Pd11PtAl4 (Amm2)

Pd11PtAl4 was modelled from Pt3Al (P4/mbm) by replacing 91.7% of the Pt by Pd in an ordered pattern.

The geometry is from PBEsol (VASP, 450 eV cutoff) under symmetry constraints. Values from the machine-learned potential PET-OMat-S follow a separate relaxation.

Computing times, on virtual CPUs of a shared Intel Xeon server
Method | k-points | One run
PBEsol (VASP) | 6×6×4 | 3.2 min on 2 CPUs
r2SCAN (VASP) | 6×6×4 | 3.1 min on 4 CPUs
PET-OMat-S | n/a | under 1 s on 1 CPU
One run is the wall time to compute the 16-atom cell from scratch, at fixed geometry with those k-points, plus any analysis of its bands, orbitals and charges, which differs between methods.

Optical values are for the mean permittivity over polarisations, from direct transitions, broadened by 0.1 eV or more, and lack excitons, local fields and phonons. They have a k-mesh of their own (8×8×6), which can leave them a few per cent off. Free electrons have Gaussian fillings of 0.2 eV here, and an assumed damping of 0.1 eV. In tests on known metals, the reflectance of orange or red light was typically 5 points off, but up to 30 in coloured ones such as copper and gold. In tests on known crystals, the index and extinction at 193 nm were typically 0.1 off, and at times 0.6. The density of states is a broadened average over interpolated bands, and can be 20% or more from the value at the Fermi level itself.

The crystal is orthorhombic (Amm2). Its primitive cell in extended XYZ format, in Å:
16
Lattice="5.3983 0.0082 0 0.0082 5.3983 0 0 0 7.8524" pbc="T T T"
Al 0.01 2.694 2.077
Al 0.01 2.694 5.776
Al 2.694 0.009 2.08
Al 2.694 0.009 5.773
Pd 5.4 5.4 1.931
Pd 5.4 5.4 5.921
Pd 2.71 2.71 5.921
Pd 2.71 2.71 1.931
Pd 1.023 3.717 0
Pd 4.384 1.689 0
Pd 1.683 1.02 0
Pd 3.723 4.386 0
Pd 1.385 4.081 3.926
Pd 4.021 1.327 3.926
Pd 4.084 4.026 3.926
Pt 1.321 1.382 3.926

At 0 K, PET-OMat-S finds no imaginary vibration in a supercell of 64 atoms. Its PBEsol energy of mixing from Pt3Al and Pd3Al in the P4/mbm structure is −3 meV/atom.

Property | PBEsol | PET-OMat-S
Formation energy (eV/atom) | −0.660 | −0.656
Volume per atom (Å³) | 14.30 | 14.92
Reflectance at 589 nm (%) | 62.9 | n/a
Refractive index at 589 nm | 3.40 | n/a
Extinction coefficient at 193 nm | 1.51 | n/a
Bulk modulus (GPa) | n/a | 162
Density of states within 0.4 eV of E_F (states/eV per atom) | 0.62 | n/a

It has no band gap in PBEsol, and the states at the Fermi level are mainly Pd d.